Monoclinic Sc8VCu2 from first principles

This crystal was derived from Sc8FeCu2 (C2/m) by replacing Fe by V.

The geometry is from PBEsol (VASP, 500 eV cutoff) under symmetry constraints. Single-point runs followed with r2SCAN (VASP). Values from the machine-learned potential MACE-MPA-0 follow a separate relaxation.

Computing times, on virtual CPUs of a shared AMD EPYC server
Method | k-points | One run
PBEsol (VASP) | 7×7×5 | 6.1 min on 16 CPUs
r2SCAN (VASP) | 7×7×5 | 20 min on 16 CPUs
MACE-MPA-0 | n/a | under 1 s on 1 CPU
One run is the wall time to compute the 11-atom cell from scratch, at fixed geometry with those k-points, plus any analysis of its bands, orbitals and charges, which differs between methods.

The density of states is a broadened average over interpolated bands, and can be 20% or more from the value at the Fermi level itself. The spins were started parallel, and another order may lie lower.

The crystal is monoclinic (C2/m). Its primitive cell in fractional coordinates:
a, b, c = 8.237, 8.237, 6.312 Å; α, β, γ = 108.44°, 108.44°, 33.34°
Sc 0.0983 0.0983 0.4624
Sc 0.9017 0.9017 0.5376
Sc 0.1726 0.1726 0.9735
Sc 0.8274 0.8274 0.0265
Sc 0.3111 0.3111 0.7039
Sc 0.6889 0.6889 0.2961
Sc 0.4694 0.4694 0.2155
Sc 0.5306 0.5306 0.7845
V 0 0 0
Cu 0.3177 0.3177 0.3022
Cu 0.6823 0.6823 0.6978

Property | PBEsol | MACE-MPA-0 | r2SCAN
Formation energy (eV/atom) | −0.036 | −0.038 | n/a
Spin moment per atom (μB) | 0.27 | n/a | 0.26
Volume per atom (Å³) | 20.19 | 21.01 | n/a
Bulk modulus (GPa) | n/a | 67 | n/a
Density of states within 0.4 eV of E_F (states/eV per atom) | 0.99 | n/a | 0.75

It has no band gap in PBEsol, and the states at the Fermi level are mainly Sc d.

At 0 K, MACE-MPA-0 finds no imaginary vibration in a supercell of 22 atoms.